KAgCdS2 (P2/c)

The starting structure is a calculated one from the Alexandria database (agm002237964).

We optimised the atoms and lattice with plane-wave r2SCAN in our DFT code, keeping the symmetry. We then ran the hybrid HSE06 (Quantum ESPRESSO) on the result. For comparison we relaxed it with PBEsol (our DFT code).

Computing times, on virtual CPUs of a shared AMD EPYC server
Method | k-points | One run
r2SCAN (our DFT code) | 4×5×4 | 64 s on 1 CPU
PBEsol (our DFT code) | 4×5×4 | 57 s on 1 CPU
mTASK (VASP) | 4×5×4 | not given
r2SCAN+D4+SOC (our DFT code) | 4×5×4 | 80 s on 4 CPUs
HSE06 (Quantum ESPRESSO) | 2×3×2 | not given
DD-RSH-CAM (our DFT code) | 2×3×2 | 74 s on 1 CPU
One run is the wall time to compute the 10-atom cell from scratch, at fixed geometry with those k-points, plus any analysis of its bands, orbitals and charges, which differs between methods. One run of DD-RSH-CAM (our DFT code) leaves out the run for its permittivity.

The HSE06 k-mesh misses a band edge, which was reached by a step of 0.11 eV along the r2SCAN bands. The formation energy's elemental references include the S8 molecule.

The crystal is monoclinic (P2/c). Its primitive cell in extended XYZ format, in Å:
10
Lattice="7.1425 0 -0.0014 0 5.518 0 -1.7187 0 6.7207" pbc="T T T"
S 0.266 1.071 6.334
S 5.158 4.447 0.386
S 4.299 1.071 3.746
S 1.125 4.447 2.973
K -0.43 1.568 1.68
K -1.289 3.951 5.041
Ag 3.571 2.759 -0.001
Ag 2.712 2.759 3.36
Cd 3.142 5.489 1.679
Cd 2.282 0.029 5.04

Property | r2SCAN | HSE06 | PBEsol
Band gap (eV) | 2.36 | 2.85 | 1.93
Formation energy (eV/atom) | −0.822 | n/a | −0.663
Volume per atom (Å³) | 26.49 | n/a | 25.51
Mean static permittivity | 9.2 | n/a | n/a
Bulk modulus (GPa) | n/a | n/a | 21

In r2SCAN the gap is indirect; the valence edge is mainly S p. mTASK in the program VASP disagrees on the band gap, giving 3.89 eV. The hybrid DD-RSH-CAM in our DFT code disagrees on the band gap, giving 3.68 eV.

At 0 K, r2SCAN finds no imaginary vibration at the zone centre, though PBEsol finds a vibration that is very soft or unstable.